Relaxed structures from a DFT study of H on Te's site in Sb2Te3 (R-3m)

They can include metastable forms and reference structures, such as a clean host or a free molecule. Learned potentials proposed many of the starting structures, and made any amorphous part.

A periodic cell (HSb20Te29, charge +1), relaxed in r2SCAN+rVV10:
50
Lattice="10.7161 -3.7122 0 -4.2864 2.4748 -10.3073 0 14.8487 0" pbc="T T T"
Te 4.31 2.446 -10.278
Te -0.001 2.453 -10.258
Te -2.16 6.157 -10.28
Te 2.166 6.183 -10.258
Te -4.267 9.9 -10.286
Te 0.014 9.899 -10.268
Te 4.329 9.962 -10.28
Te -2.176 13.654 -10.294
Sb 2.132 1.284 -8.37
Sb 4.259 4.97 -8.37
Sb -2.09 8.645 -8.364
Sb 2.193 8.693 -8.373
Sb -0.068 12.406 -8.449
Sb 0.028 4.995 -8.326
Sb 6.42 8.647 -8.332
Sb -2.157 16.146 -8.271
Sb 4.295 12.364 -8.201
Sb 6.441 1.239 -8.068
Te 2.137 3.722 -6.652
Te -2.13 11.123 -6.665
Te 2.15 11.237 -6.669
Te -0.141 14.947 -6.671
Te 6.422 3.665 -6.604
Te 4.292 7.416 -6.642
Te 0.052 7.451 -6.638
Te 6.411 11.124 -6.583
Te 4.22 0.023 -6.476
Te -2.105 3.755 -6.509
Te 0.038 9.774 -3.785
Te 0.033 2.485 -3.679
Te 4.294 9.886 -3.653
Te 8.574 9.885 -3.718
Te 2.138 13.635 -3.727
Te 6.524 -1.276 -3.624
Te 4.28 2.435 -3.578
Te 8.583 2.464 -3.592
Te 2.179 6.137 -3.629
Te 6.431 6.139 -3.639
Sb 8.581 -2.515 -2.033
Sb 2.13 1.272 -2.028
Sb 8.637 5.011 -1.997
Sb 2.062 8.713 -2.048
Sb 6.402 8.659 -1.958
Sb -0.032 12.634 -1.999
Sb 4.246 4.95 -1.916
Sb 0.013 4.983 -1.922
Sb 4.296 12.361 -1.904
Sb 6.497 1.222 -1.837
H -0.112 14.28 -1.167
Te 6.429 11.13 -0.02

A periodic cell (HSb20Te29, charge -1), relaxed in r2SCAN+rVV10:
50
Lattice="10.7161 -3.7122 0 -4.2864 2.4748 -10.3073 0 14.8487 0" pbc="T T T"
Te 4.343 2.434 -10.27
Te -2.166 6.138 -10.274
Te 2.16 6.187 -10.274
Te 6.429 6.189 -10.281
Te 4.304 9.968 -10.302
Te -2.199 13.697 -10.302
Te -0.027 2.465 -10.238
Sb 6.568 0.551 -8.443
Sb 0.096 5.024 -8.379
Sb 2.147 8.708 -8.368
Sb 6.393 8.655 -8.353
Sb -0.105 12.508 -8.362
Sb 2.09 1.215 -8.304
Sb -2.212 8.602 -8.267
Sb -2.435 16.412 -8.326
Sb 4.375 4.892 -8.249
Sb 4.252 12.369 -8.175
Te 4.261 7.476 -6.652
Te -2.174 11.169 -6.658
Te 2.081 11.152 -6.655
Te 2.148 3.717 -6.617
Te 6.405 3.701 -6.614
Te 0.022 7.435 -6.626
Te 6.384 11.158 -6.598
Te -0.027 14.866 -6.634
Te 4.345 0.012 -6.548
Te -2.128 3.802 -6.515
Te 0.002 9.76 -3.788
Te 0.039 2.48 -3.689
Te 8.552 9.902 -3.726
Te 2.171 13.613 -3.747
Te 6.504 -1.277 -3.594
Te 4.312 2.433 -3.592
Te 8.564 2.454 -3.574
Te 2.179 6.16 -3.613
Te 6.406 6.185 -3.635
Te 4.264 9.91 -3.637
Sb 2.181 1.274 -2.052
Sb 8.566 -2.52 -2.014
Sb 8.598 5.042 -2.001
Sb 2.044 8.714 -2.001
Sb -0.054 12.645 -2.021
Sb -0.003 4.956 -1.925
Sb 4.252 4.953 -1.866
Sb 6.318 8.631 -1.906
Sb 4.24 12.372 -1.886
Sb 6.505 1.197 -1.775
H -0.152 14.299 -1.236
Te 4.271 7.441 -0.002
Te 6.423 11.149 -0.002

A periodic cell (HSb20Te29, charge +1), relaxed in r2SCAN+rVV10:
50
Lattice="10.7161 -3.7122 0 -4.2864 2.4748 -10.3073 0 14.8487 0" pbc="T T T"
Te 0.034 2.488 -10.303
Te 4.302 2.488 -10.293
Te 2.141 13.613 -10.301
Te 2.143 6.267 -10.238
Sb 2.153 8.61 -8.388
Sb -2.101 8.656 -8.37
Sb 4.264 12.345 -8.353
Sb 2.186 1.233 -8.343
Sb 6.426 1.254 -8.288
Sb 4.29 4.917 -8.323
Sb 0.025 4.951 -8.346
Sb 6.427 8.592 -8.319
Sb 0.065 12.335 -8.337
Sb -2.062 16.104 -8.245
Te 6.439 11.124 -6.73
Te 4.298 -0.013 -6.621
Te -2.179 3.745 -6.596
Te 2.141 3.737 -6.632
Te 6.446 3.75 -6.641
Te -0.004 7.469 -6.631
Te 4.277 7.466 -6.63
Te -2.159 11.155 -6.648
Te 2.12 11.194 -6.628
Te 0.001 14.885 -6.619
Te 0.007 9.833 -3.757
Te 0.067 2.449 -3.661
Te 4.348 2.448 -3.706
Te 8.595 2.402 -3.726
Te 2.172 6.114 -3.734
Te 6.44 6.181 -3.718
Te 4.297 9.909 -3.702
Te 8.59 9.894 -3.687
Te 2.176 13.593 -3.725
H 6.385 -0.288 -3.005
Sb 8.562 4.914 -2.056
Sb -0.011 12.29 -2.073
Sb 2.224 1.21 -1.994
Sb 6.437 1.205 -2.017
Sb 0.026 4.935 -1.989
Sb 4.311 4.927 -1.982
Sb 2.128 8.585 -2.032
Sb 6.447 8.656 -1.995
Sb 8.764 -2.567 -1.873
Sb 4.152 12.265 -1.942
Te 0.021 7.447 -0.05
Te 8.592 7.432 -0.056
Te 2.163 11.168 -0.125
Te -0.019 14.853 -0.1
Te 2.163 3.702 -0.016
Te 4.281 7.449 -0.032

A periodic cell (HSb20Te29, charge -1), relaxed in r2SCAN+rVV10:
50
Lattice="10.7161 -3.7122 0 -4.2864 2.4748 -10.3073 0 14.8487 0" pbc="T T T"
Te 0 2.546 -10.267
Te 4.249 2.487 -10.287
Te -2.171 6.217 -10.3
Te 4.257 9.902 -10.304
Te 2.146 13.672 -10.271
Sb 4.262 4.91 -8.397
Sb 2.203 8.543 -8.448
Sb 6.484 8.697 -8.351
Sb 0.09 12.424 -8.359
Sb 4.215 12.388 -8.36
Sb -2.216 16.165 -8.382
Sb 2.102 1.248 -8.267
Sb 6.352 1.245 -8.343
Sb -2.159 8.676 -8.292
Sb -0.073 4.988 -8.211
Te 4.276 7.473 -6.67
Te 2.138 11.135 -6.672
Te 6.445 11.178 -6.696
Te 4.27 0.015 -6.587
Te -2.294 3.712 -6.558
Te 6.382 3.739 -6.644
Te 2.103 3.773 -6.596
Te -0.041 7.486 -6.592
Te -2.164 11.157 -6.641
Te -0.022 14.897 -6.616
H 7.568 -1.991 -3.863
Te 0.079 2.479 -3.753
Te 8.638 9.776 -3.756
Te 4.285 2.467 -3.664
Te 2.122 6.197 -3.666
Te 6.392 6.232 -3.66
Te -0.024 9.892 -3.668
Te 2.168 13.628 -3.661
Te 8.478 2.414 -3.646
Te 4.328 10.043 -3.635
Sb 8.522 -2.478 -2.492
Sb 6.251 1.009 -2.13
Sb 8.473 4.92 -2.009
Sb 4.23 4.987 -1.971
Sb 2.129 8.704 -1.978
Sb 4.326 12.601 -2.038
Sb 2.097 1.256 -1.913
Sb -0.084 4.989 -1.907
Sb 6.37 8.723 -1.919
Sb 0.018 12.341 -1.943
Te 10.702 -3.705 -0.004
Te 6.349 3.646 -0.001
Te 10.699 3.727 -0.035
Te 4.27 7.475 -0.021
Te 2.195 11.187 -0.036

A periodic cell (HSb20Te29, charge -1), relaxed in r2SCAN+rVV10:
50
Lattice="10.7161 -3.7122 0 -4.2864 2.4748 -10.3073 0 14.8487 0" pbc="T T T"
Te 4.269 2.445 -10.275
Te 2.078 6.089 -10.286
Te -2.151 6.2 -10.26
Te -4.284 9.879 -10.305
Te 0.005 9.93 -10.291
Te 4.281 9.873 -10.277
Te -2.052 13.639 -10.305
Te 2.172 13.654 -10.256
Te 0.01 2.536 -10.212
Te -4.236 17.278 -10.246
Sb 4.283 4.91 -8.356
Sb 2.228 8.533 -8.427
Sb 6.519 8.674 -8.365
Sb 6.377 1.229 -8.32
Sb 0.101 12.394 -8.323
Sb 4.241 12.36 -8.341
Sb -2.179 16.131 -8.326
Sb 2.122 1.232 -8.232
Sb -0.056 4.98 -8.158
Sb -2.138 8.657 -8.25
Te 4.301 7.435 -6.655
Te 2.169 11.09 -6.65
Te 6.464 11.131 -6.676
Te 4.285 -0.01 -6.571
Te 6.402 3.723 -6.609
Te 2.122 3.757 -6.552
Te -2.135 11.148 -6.611
Te 0.015 14.863 -6.567
Te -2.268 3.694 -6.519
Te -0.013 7.48 -6.546
Te 0.085 2.447 -3.698
Te 8.659 9.778 -3.694
Te 8.49 2.376 -3.617
Te 4.296 2.453 -3.623
Te 2.142 6.175 -3.639
Te 6.414 6.202 -3.633
Te -0.001 9.854 -3.637
Te 4.342 10.04 -3.584
Te 2.186 13.611 -3.617
H 7.524 -1.968 -3.55
Sb 8.61 -2.527 -2.268
Sb 6.244 1.005 -2.064
Sb 8.49 4.879 -1.975
Sb 4.354 12.626 -1.99
Sb 2.114 1.254 -1.876
Sb -0.067 4.953 -1.886
Sb 4.246 4.986 -1.944
Sb 2.158 8.688 -1.942
Sb 6.392 8.711 -1.9
Sb 0.039 12.309 -1.927

A periodic cell (HSb20Te29, charge -1), relaxed in r2SCAN+rVV10:
50
Lattice="10.7161 -3.7122 0 -4.2864 2.4748 -10.3073 0 14.8487 0" pbc="T T T"
Te 0.007 9.918 -10.302
Te 2.153 13.577 -10.285
Te 2.128 6.284 -10.198
Sb -2.169 16.164 -8.496
Sb 4.306 4.954 -8.404
Sb 6.519 8.694 -8.427
Sb 2.095 1.241 -8.295
Sb 6.378 1.213 -8.296
Sb 0.008 4.932 -8.29
Sb -2.123 8.613 -8.339
Sb 2.189 8.623 -8.34
Sb 4.266 12.326 -8.277
Sb 0.011 12.381 -8.265
Te 4.328 7.432 -6.672
Te 6.467 11.158 -6.717
Te 4.284 -0.015 -6.566
Te -2.219 3.695 -6.607
Te 2.115 3.735 -6.631
Te 6.42 3.725 -6.646
Te 0.003 7.441 -6.605
Te -2.171 11.142 -6.647
Te 2.139 11.191 -6.56
Te -0.066 14.896 -6.639
Te -0.072 2.4 -3.657
Te 8.594 2.436 -3.719
Te 4.263 2.502 -3.711
Te 2.148 6.146 -3.661
Te 6.445 6.171 -3.679
Te 0.031 9.858 -3.691
Te 4.356 9.875 -3.684
Te 8.609 9.857 -3.65
Te 2.24 13.543 -3.69
H 6.32 -0.087 -3.173
Sb 8.347 -2.537 -2.103
Sb 6.38 1.3 -2.103
Sb 4.541 12.272 -2.086
Sb 2.094 1.154 -2.003
Sb 4.255 4.948 -1.952
Sb 8.579 4.926 -2.028
Sb 2.171 8.613 -1.982
Sb 0.074 12.335 -1.978
Sb -0.051 4.86 -1.919
Sb 6.458 8.624 -1.945
Te 10.658 11.137 -0.063
Te 2.247 11.159 -0.05
Te 4.326 0.003 -0.007
Te 8.526 -0.025 -0.01
Te 2.123 3.689 -0.016
Te 0.011 7.403 -0.013
Te 8.594 7.418 -0.005

A periodic cell (HSb38Te56, charge +1), relaxed in r2SCAN+rVV10:
95
Lattice="-4.2864 9.8991 -10.3073 -15.0026 3.7122 0 -4.2864 12.3739 10.3073" pbc="T T T"
Sb -8.612 12.334 -8.388
Sb -17.167 12.32 -8.31
Sb -12.896 12.335 -8.317
Te -10.7 11.129 -6.663
Te -6.423 11.131 -6.681
Te -8.56 14.834 -6.656
Te -4.281 7.433 -6.645
Te -15.002 11.172 -6.632
Te -17.18 14.825 -6.601
Te -12.858 14.844 -6.645
Te -10.713 6.175 -3.664
Te -12.859 9.913 -3.691
Te -10.664 13.625 -3.658
Te -6.417 13.588 -3.654
Te -17.133 17.312 -3.657
Te -6.447 6.176 -3.618
Te -17.121 9.895 -3.629
Te -8.557 9.879 -3.615
Te -14.967 13.602 -3.616
Te -12.855 17.321 -3.643
Te -8.549 17.318 -3.634
H -19.254 14.588 -3.038
Sb -19.248 16.058 -2.056
Sb -12.853 4.931 -1.967
Sb -8.6 4.873 -1.99
Sb -14.986 8.601 -2.011
Sb -10.783 8.662 -2.002
Sb -12.767 12.402 -2.001
Sb -6.397 16.075 -1.95
Sb -12.846 19.788 -1.971
Sb -8.548 19.804 -1.959
Sb -4.277 4.937 -1.947
Sb -16.967 12.301 -1.86
Sb -8.535 12.354 -1.933
Sb -14.972 16.081 -1.944
Sb -10.675 16.103 -1.948
Sb -17.127 19.786 -1.937
Sb -6.597 8.539 -1.849
Te -15.042 11.152 -0.094
Te -10.706 3.707 -0.001
Te -6.423 3.707 -0.004
Te -2.12 3.708 -0.002
Te -12.857 7.43 -0.027
Te -8.565 7.427 -0.049
Te -10.706 11.134 -0.01
Te -6.397 11.147 0.018
Te -12.851 14.844 -0.006
Te -17.153 14.858 0.006
Te -8.563 14.854 0.012
Te -14.997 18.562 0.004
Te -10.707 18.557 -0.002
Te -21.425 22.273 0.01
Te -17.138 22.271 0.01
Te -12.853 22.272 -0.002
Te -4.265 7.401 0.058
Te -19.282 18.631 0.098
Sb -10.733 13.595 1.944
Sb -19.302 20.987 1.949
Sb -10.764 6.089 2.033
Sb -15.045 6.165 1.95
Sb -6.384 6.163 1.988
Sb -17.183 9.883 1.967
Sb -4.274 9.89 1.974
Sb -8.514 9.958 1.955
Sb -15.03 13.644 1.977
Sb -6.421 13.614 1.975
Sb -17.163 17.322 1.973
Sb -12.858 17.315 1.956
Sb -8.582 17.288 1.973
Sb -15.032 21.013 1.971
Sb -10.725 21.019 1.962
Sb -12.793 9.834 2.051
Te -14.978 8.641 3.646
Te -12.87 12.375 3.636
Te -10.713 16.08 3.642
Te -12.837 19.802 3.642
Te -10.678 8.663 3.65
Te -6.42 8.671 3.652
Te -17.123 12.37 3.659
Te -8.582 12.377 3.651
Te -19.277 16.089 3.659
Te -14.984 16.086 3.658
Te -6.426 16.092 3.664
Te -17.134 19.809 3.665
Te -12.859 14.815 6.648
Te -19.285 18.523 6.632
Te -14.99 11.125 6.67
Te -10.732 11.129 6.671
Te -6.429 11.133 6.661
Te -17.135 14.833 6.658
Te -8.569 14.854 6.666
Sb -14.993 13.582 8.35
Sb -6.419 13.597 8.35
Sb -10.696 13.605 8.353
Te -19.268 16.087 10.294

A periodic cell (HSb38Te56, charge -1), relaxed in r2SCAN+rVV10:
95
Lattice="-4.2864 9.8991 -10.3073 -15.0026 3.7122 0 -4.2864 12.3739 10.3073" pbc="T T T"
Sb -8.573 12.338 -8.35
Sb -17.113 12.38 -8.311
Sb -12.899 12.355 -8.298
Te -4.268 7.413 -6.68
Te -14.99 11.105 -6.683
Te -10.696 11.12 -6.658
Te -6.407 11.108 -6.675
Te -12.809 14.831 -6.693
Te -8.544 14.824 -6.681
Te -17.151 14.828 -6.616
H -18.051 12.909 -4.088
Te -17.103 9.772 -3.757
Te -14.882 13.615 -3.762
Te -10.696 6.202 -3.656
Te -6.395 6.269 -3.61
Te -12.835 9.896 -3.629
Te -8.536 9.911 -3.615
Te -10.742 13.604 -3.639
Te -6.412 13.555 -3.622
Te -17.209 17.269 -3.609
Te -12.872 17.309 -3.635
Te -8.554 17.308 -3.634
Sb -17.217 12.41 -2.635
Sb -19.467 15.769 -2.059
Sb -12.828 4.959 -1.957
Sb -8.506 4.986 -1.996
Sb -10.702 8.665 -1.968
Sb -6.3 8.9 -1.997
Sb -8.607 12.401 -1.965
Sb -15.06 16.102 -1.964
Sb -10.716 16.1 -1.958
Sb -17.161 19.757 -1.965
Sb -12.848 19.796 -1.985
Sb -8.53 19.798 -1.958
Sb -4.3 4.959 -1.921
Sb -14.968 8.639 -1.914
Sb -12.844 12.342 -1.904
Sb -6.403 16.089 -1.94
Te -10.686 3.695 -0.009
Te -6.397 3.703 -0.036
Te -2.123 3.701 0.002
Te -12.844 7.416 -0.017
Te -4.237 7.441 0.034
Te -8.516 7.451 -0.003
Te -15.011 11.141 0.017
Te -10.704 11.134 0.007
Te -6.447 11.16 0.004
Te -17.153 14.814 0.02
Te -12.856 14.842 0.013
Te -8.571 14.848 0.002
Te -19.287 18.477 -0.021
Te -14.998 18.537 -0.024
Te -10.706 18.554 -0.004
Te -17.129 22.247 -0.018
Te -21.414 22.264 -0.021
Te -12.85 22.262 -0.019
Sb -10.58 6.188 1.909
Sb -6.315 6.22 1.854
Sb -12.945 9.927 1.905
Sb -15.042 13.602 1.933
Sb -17.166 17.205 1.873
Sb -8.593 17.308 1.947
Sb -19.248 20.907 1.85
Sb -10.716 21.018 1.94
Sb -14.967 6.143 1.989
Sb -17.154 9.876 1.954
Sb -4.292 9.885 1.99
Sb -10.762 13.61 1.964
Sb -6.463 13.618 2.011
Sb -12.882 17.298 1.968
Sb -15.042 21.004 1.995
Sb -8.62 9.873 2.085
Te -14.979 8.636 3.638
Te -12.862 12.367 3.641
Te -15.005 16.072 3.638
Te -10.715 16.091 3.646
Te -6.407 16.062 3.624
Te -17.138 19.788 3.627
Te -12.846 19.793 3.637
Te -10.692 8.621 3.658
Te -6.401 8.64 3.661
Te -17.142 12.364 3.652
Te -8.583 12.396 3.693
Te -19.281 16.085 3.652
Te -12.84 14.856 6.648
Te -14.998 11.117 6.656
Te -10.721 11.113 6.654
Te -6.414 11.132 6.658
Te -17.12 14.848 6.661
Te -8.557 14.865 6.675
Te -19.273 18.567 6.679
Sb -14.96 13.613 8.339
Sb -10.684 13.602 8.312
Sb -6.41 13.593 8.37
Te -19.264 16.078 10.295

A periodic cell (HSb38Te56, charge +1), relaxed in r2SCAN+rVV10:
95
Lattice="-4.2864 9.8991 -10.3073 -15.0026 3.7122 0 -4.2864 12.3739 10.3073" pbc="T T T"
Sb -8.589 12.347 -8.358
Sb -17.146 12.323 -8.31
Sb -12.883 12.352 -8.306
Te -4.275 7.455 -6.604
Te -10.705 11.134 -6.625
Te -6.393 11.129 -6.624
Te -15.005 11.175 -6.603
Te -17.182 14.837 -6.602
Te -8.57 14.848 -6.623
Te -12.869 14.855 -6.603
Te -10.72 6.163 -3.701
Te -6.449 6.167 -3.66
Te -17.118 9.892 -3.665
Te -12.86 9.902 -3.718
Te -8.565 9.875 -3.659
Te -14.976 13.601 -3.656
Te -10.67 13.62 -3.689
Te -6.417 13.588 -3.704
Te -17.122 17.31 -3.701
Te -12.849 17.318 -3.675
Te -8.549 17.309 -3.669
H -19.242 14.583 -3.103
Sb -19.253 16.052 -2.092
Sb -12.868 4.924 -1.976
Sb -8.609 4.875 -2.01
Sb -4.297 4.929 -1.966
Sb -14.992 8.593 -2.018
Sb -10.781 8.649 -2.02
Sb -8.55 12.343 -1.955
Sb -12.785 12.388 -2.012
Sb -14.982 16.071 -1.958
Sb -10.687 16.09 -1.958
Sb -6.41 16.059 -1.97
Sb -17.138 19.78 -1.951
Sb -12.854 19.777 -1.979
Sb -8.565 19.79 -1.975
Sb -6.59 8.549 -1.881
Sb -16.974 12.279 -1.881
Te -8.538 7.44 -0.08
Te -15.036 11.148 -0.09
Te -10.703 3.723 0.009
Te -6.42 3.707 0.01
Te -2.132 3.709 -0.006
Te -12.845 7.434 -0.019
Te -10.718 11.134 -0.014
Te -6.406 11.144 0.015
Te -12.849 14.843 -0.002
Te -17.149 14.856 0.005
Te -8.563 14.852 0.018
Te -14.994 18.559 0.007
Te -10.706 18.558 0.002
Te -21.429 22.268 0.008
Te -17.142 22.275 0.015
Te -12.851 22.272 0.005
Te -4.278 7.404 0.055
Te -19.284 18.621 0.095
Sb -15.033 6.18 1.957
Sb -6.386 6.178 1.992
Sb -17.177 9.891 1.982
Sb -4.261 9.901 1.987
Sb -8.504 9.955 1.965
Sb -15.016 13.649 1.987
Sb -10.717 13.601 1.966
Sb -6.409 13.615 1.994
Sb -17.142 17.325 1.984
Sb -12.839 17.324 1.973
Sb -8.569 17.298 1.996
Sb -19.285 20.99 1.961
Sb -15.009 21.023 1.986
Sb -10.702 21.034 1.987
Sb -10.774 6.104 2.077
Sb -12.793 9.846 2.071
Te -14.99 8.648 3.686
Te -10.693 8.667 3.704
Te -6.425 8.678 3.685
Te -17.133 12.374 3.69
Te -12.863 12.375 3.677
Te -8.58 12.372 3.686
Te -19.276 16.089 3.696
Te -14.982 16.084 3.69
Te -10.713 16.083 3.685
Te -6.427 16.092 3.699
Te -17.133 19.805 3.696
Te -12.837 19.805 3.683
Te -14.993 11.124 6.641
Te -10.728 11.125 6.644
Te -6.431 11.127 6.627
Te -17.139 14.832 6.627
Te -12.862 14.808 6.619
Te -8.578 14.845 6.633
Te -19.283 18.523 6.602
Sb -15.01 13.58 8.341
Sb -10.71 13.594 8.345
Sb -6.434 13.587 8.336
Te -19.275 16.085 10.294

A periodic cell (HSb38Te56, charge -1), relaxed in r2SCAN+rVV10:
95
Lattice="-4.2864 9.8991 -10.3073 -15.0026 3.7122 0 -4.2864 12.3739 10.3073" pbc="T T T"
Sb -17.099 12.388 -8.301
Sb -12.869 12.367 -8.303
Sb -8.549 12.354 -8.317
Te -12.822 14.837 -6.653
Te -4.267 7.426 -6.637
Te -14.981 11.126 -6.647
Te -10.699 11.12 -6.62
Te -6.39 11.103 -6.614
Te -17.147 14.834 -6.623
Te -8.546 14.828 -6.632
H -18.054 12.88 -4.12
Te -17.088 9.786 -3.795
Te -14.893 13.616 -3.805
Te -10.686 6.197 -3.691
Te -6.378 6.284 -3.651
Te -12.822 9.883 -3.66
Te -8.521 9.905 -3.658
Te -6.417 13.542 -3.663
Te -10.737 13.603 -3.677
Te -17.208 17.225 -3.667
Te -12.871 17.299 -3.68
Te -8.564 17.296 -3.675
Sb -17.24 12.42 -2.662
Sb -19.502 15.73 -2.06
Sb -12.842 4.945 -1.984
Sb -8.514 5 -2.004
Sb -4.305 4.975 -1.958
Sb -10.691 8.648 -1.967
Sb -6.258 8.961 -2.044
Sb -8.619 12.393 -1.99
Sb -15.079 16.08 -1.998
Sb -10.733 16.09 -1.971
Sb -6.422 16.071 -1.959
Sb -17.178 19.719 -1.999
Sb -12.867 19.786 -2.004
Sb -8.554 19.785 -1.977
Sb -14.968 8.64 -1.94
Sb -12.867 12.339 -1.931
Te -10.677 3.703 -0.013
Te -6.388 3.711 -0.028
Te -2.126 3.704 0.001
Te -12.838 7.41 -0.014
Te -8.52 7.433 0.016
Te -4.263 7.444 0.033
Te -15.021 11.142 0.015
Te -10.708 11.131 0.008
Te -6.463 11.144 0.013
Te -17.163 14.823 0.029
Te -12.861 14.839 0.02
Te -8.569 14.844 0.01
Te -19.285 18.49 -0.013
Te -14.999 18.527 -0.024
Te -10.707 18.552 -0.004
Te -17.129 22.235 -0.022
Te -21.416 22.26 -0.03
Te -12.848 22.261 -0.015
Sb -10.595 6.205 1.947
Sb -6.333 6.22 1.888
Sb -12.938 9.942 1.918
Sb -17.141 17.226 1.895
Sb -19.228 20.93 1.873
Sb -14.958 6.164 2.008
Sb -17.159 9.887 1.964
Sb -4.272 9.882 2.006
Sb -15.035 13.616 1.95
Sb -10.747 13.621 1.985
Sb -6.44 13.614 2.037
Sb -12.862 17.311 1.993
Sb -8.575 17.327 1.971
Sb -15.016 21.006 2.01
Sb -10.696 21.037 1.977
Sb -8.609 9.863 2.093
Te -10.702 8.636 3.694
Te -6.41 8.631 3.705
Te -14.982 8.652 3.677
Te -17.148 12.364 3.691
Te -12.877 12.368 3.672
Te -8.586 12.378 3.729
Te -19.268 16.083 3.692
Te -15.001 16.075 3.677
Te -10.711 16.098 3.693
Te -6.404 16.066 3.657
Te -17.134 19.794 3.661
Te -12.842 19.793 3.69
Te -15.002 11.102 6.621
Te -10.724 11.108 6.618
Te -6.421 11.128 6.62
Te -17.125 14.837 6.619
Te -12.835 14.858 6.612
Te -8.565 14.862 6.635
Te -19.267 18.563 6.637
Sb -14.976 13.607 8.318
Sb -10.703 13.599 8.297
Sb -6.429 13.591 8.348
Te -19.267 16.079 10.291

A periodic cell (HSb20Te29, charge +1), relaxed in r2SCAN+rVV10:
50
Lattice="10.7161 -3.7122 0 -4.2864 2.4748 -10.3073 0 14.8487 0" pbc="T T T"
Te 4.301 2.424 -10.304
Te 0.008 2.455 -10.257
Te -4.217 17.276 -10.276
Sb 4.289 4.851 -8.363
Sb -2.148 8.645 -8.41
Sb 4.323 12.377 -8.382
Sb -2.148 16.14 -8.391
Sb 2.118 1.197 -8.339
Sb 6.409 1.228 -8.333
Sb -0.036 4.903 -8.274
Sb 6.377 8.607 -8.297
Sb 2.106 8.713 -8.252
Sb 0.014 12.396 -8.32
Te 6.432 3.727 -6.661
Te -2.149 11.13 -6.673
Te 6.436 11.103 -6.715
Te 4.319 -0.054 -6.62
Te -2.176 3.695 -6.599
Te 2.145 3.688 -6.627
Te -0.029 7.435 -6.618
Te 4.26 7.393 -6.641
Te 2.144 11.13 -6.626
Te 0.018 14.809 -6.624
Te 2.113 6.126 -3.758
Te 0.021 2.431 -3.725
Te 4.314 2.48 -3.684
Te 8.561 2.454 -3.701
Te 6.432 6.192 -3.733
Te 0.009 9.887 -3.736
Te 4.288 9.905 -3.68
Te 8.57 9.865 -3.73
Te 2.158 13.566 -3.69
H 7.265 -1.84 -3.16
Sb 8.527 -2.491 -2.11
Sb 8.559 5.004 -2.076
Sb 2.118 1.227 -2.013
Sb -0.048 4.935 -1.97
Sb 4.215 5.008 -2.018
Sb 2.092 8.606 -2.046
Sb 6.4 8.669 -1.986
Sb -0.066 12.388 -2.002
Sb 6.381 1.47 -1.892
Sb 4.126 12.266 -1.886
Te 6.422 3.684 -0.085
Te 0.009 7.415 -0.052
Te 2.17 11.114 -0.084
Te 2.15 3.689 -0.022
Te 4.294 7.404 -0.049
Te 8.582 7.405 -0.05
Te 6.455 11.121 -0.037

A periodic cell (HSb20Te29, charge +1), relaxed in r2SCAN+rVV10:
50
Lattice="10.7161 -3.7122 0 -4.2864 2.4748 -10.3073 0 14.8487 0" pbc="T T T"
Te 4.296 2.444 -10.257
Te -2.139 6.177 -10.28
Te 2.169 13.615 -10.289
Te -4.226 2.446 -10.228
Te 0.003 2.47 -10.208
Sb -2.156 8.666 -8.358
Sb 4.308 12.395 -8.354
Sb 2.115 1.211 -8.279
Sb 6.403 1.243 -8.281
Sb 4.282 4.861 -8.317
Sb 0.023 12.415 -8.295
Sb -2.162 16.154 -8.34
Sb -0.043 4.917 -8.23
Sb 6.372 8.628 -8.23
Sb 2.1 8.725 -8.185
Te 6.428 11.123 -6.662
Te 4.316 -0.041 -6.571
Te 2.139 3.707 -6.577
Te 6.423 3.744 -6.61
Te 4.248 7.407 -6.582
Te -0.038 7.451 -6.567
Te -2.151 11.146 -6.629
Te 2.136 11.152 -6.581
Te 0.016 14.823 -6.582
Te -2.185 3.709 -6.548
Te 0.036 2.448 -3.678
Te 8.56 2.464 -3.65
Te 2.107 6.142 -3.706
Te 6.424 6.211 -3.682
Te 0.002 9.907 -3.686
Te 8.568 9.88 -3.687
Te 4.314 2.49 -3.631
Te 4.28 9.917 -3.63
Te 2.151 13.583 -3.639
H 7.322 -1.791 -3.192
Sb 8.547 -2.462 -2.107
Sb 2.129 1.243 -1.952
Sb 4.213 5.017 -1.977
Sb 8.552 5.016 -2.042
Sb 2.085 8.621 -1.992
Sb -0.047 4.959 -1.909
Sb 6.396 8.689 -1.92
Sb 4.107 12.282 -1.858
Sb -0.081 12.402 -1.947
Sb 6.381 1.478 -1.83
Te 6.419 3.701 -0.038
Te 0.004 7.432 -0.005
Te 4.286 7.419 -0.003
Te 8.575 7.419 -0.007
Te 2.163 11.129 -0.037

A periodic cell (HSb20Te29, charge -1), relaxed in r2SCAN+rVV10:
50
Lattice="10.7161 -3.7122 0 -4.2864 2.4748 -10.3073 0 14.8487 0" pbc="T T T"
Te 4.267 2.432 -10.284
Te 0.055 2.472 -10.301
Te 0.013 9.901 -10.287
Te 4.32 9.89 -10.306
Te 2.139 13.566 -10.27
Te 2.147 6.223 -10.237
Sb -2.095 16.167 -8.485
Sb 4.339 4.956 -8.372
Sb 2.205 8.593 -8.377
Sb 6.544 8.7 -8.441
Sb 2.119 1.236 -8.293
Sb 6.38 1.216 -8.314
Sb 0.027 4.917 -8.278
Sb -2.109 8.616 -8.315
Sb 4.275 12.306 -8.266
Sb 0.024 12.369 -8.263
Te 4.337 7.416 -6.679
Te 6.473 11.134 -6.723
Te 4.277 -0.02 -6.569
Te -2.181 3.69 -6.611
Te 2.129 3.722 -6.623
Te 6.426 3.702 -6.631
Te 0.028 7.426 -6.611
Te -2.175 11.129 -6.632
Te 2.141 11.147 -6.581
Te -0.061 14.882 -6.629
Te 4.265 2.516 -3.722
Te 8.65 2.483 -3.723
Te 6.452 6.167 -3.664
Te 0.051 9.844 -3.687
Te 4.372 9.893 -3.665
Te 2.259 13.534 -3.691
Te -0.042 2.394 -3.63
Te 2.166 6.139 -3.638
Te 8.621 9.86 -3.631
H 6.413 0.013 -3.527
Sb 6.427 1.261 -2.275
Sb 4.563 12.307 -2.082
Sb 8.452 -2.537 -1.985
Sb 2.127 1.162 -1.979
Sb 8.595 4.937 -1.993
Sb 2.191 8.629 -1.973
Sb 0.098 12.327 -1.996
Sb -0.004 4.873 -1.89
Sb 4.291 4.952 -1.924
Sb 6.474 8.638 -1.94
Te 10.675 11.125 -0.062
Te 2.268 11.159 -0.053
Te 2.136 3.675 -0.006
Te 0.029 7.391 -0.004
